TiNi2SiP (I4mm)

This crystal was modelled from ScNi2SiP (I4mm) by replacing Sc by Ti.

How was it computed?
We optimised the atoms and lattice with plane-wave r2SCAN in our DFT code, keeping the symmetry. For comparison we relaxed it with the hybrid HSE06 (our DFT code).

Computing times, on virtual CPUs of a shared AMD EPYC server
Method | k-points | One run
r2SCAN (our DFT code) | 10×10×10 | 49 s on 1 CPU
r2SCAN-L (VASP) | 10×10×10 | not given
r2SCAN+rVV10 (our DFT code) | 10×10×10 | 33 s on 1 CPU
HSE06 (our DFT code) | 8×8×8 | 40 s on 4 CPUs
HISS (our DFT code) | 8×8×8 | 43 s on 4 CPUs
PBEsol+DMFT (w2dynamics) | 16×16×16 | not given
One run is the wall time to compute the 5-atom cell from scratch, at fixed geometry with those k-points, plus any analysis of its bands, orbitals and charges, which differs between methods. DMFT's k-points and times are for primitive cells, which can have fewer atoms, and one run covers its bands and all the iterations of its loop.

The properties listed below are for a state with no moment on Ni. The formation energy's elemental references include orthorhombic P. The plasma energy is the unscreened one, from the bands' slopes on the Fermi surface, which was sampled on a fine grid of its own, and not on the k-mesh. It is not the plasmon's energy, which is shifted by transitions between bands. Among metals that have been measured, Drude fits to optical data mostly come within 10% of such values for simple and noble metals. They are up to about 40% lower for transition metals and their compounds, and lower still for strongly correlated ones. The mean over directions is a root mean square. The resistivity is only the part that phonons cause in a perfect, ordered crystal, by the Boltzmann equation with harmonic phonons and no thermal expansion. In tests, half of 74 compounds measured 1.1 to 2 times r2SCAN's value, or 1.2 to 2.1 times PBEsol's, in part from their defects. A quarter measured more, carbides often several times as much, and a few about a third less than was computed. The mean over directions is the inverse of the mean conductivity, and is near a polycrystal's value. HSE06 tends to make a metal's bands too wide and its moments too large, so a GGA is often nearer to measurement.

Where are the atoms?
Tetragonal, I4mm (No. 107), with a = 3.586 Å, c = 9.644 Å
Si 2a (0, 0, 0.616)
P 2a (0, 0, 0.387)
Ti 2a (0, 0, 0.999)
Ni 4b (0, 1/2, 0.255)

What does the calculation predict?
Method | Formation energy (eV/atom) | Volume per atom (Å³) | Resistivity from phonons at 300 K (mean over directions), in μΩ cm | Drude plasma energy (mean over directions), in eV
r2SCAN | −0.744 | 12.40 | 23.3 | 4.21
HSE06 | −0.770 | 12.28 | n/a | n/a

It has no band gap in r2SCAN, and the states at the Fermi level are mainly Ti d and Ni d. It has none in HSE06 or HISS either. Dynamical mean-field theory (PBEsol+DMFT in w2dynamics; U = 8.5 eV and J = 0.93 eV on Ni d; U = 3.7 eV and J = 0.57 eV on Ti d; a static U of 2 eV on P p) describes the paramagnet at 600 K. Such results depend on U and J, and some true Mott insulators stay metals. The paramagnet is a Fermi liquid. It has a mass enhancement of 1.2 and no large unscreened d moment.

What is known of its stability?
At 0 K, r2SCAN finds no imaginary vibration in a supercell of 320 atoms, though the machine-learned potential SevenNet-l3i5 finds it unstable, with imaginary vibration in a supercell of 40 atoms (down to 68i cm⁻¹).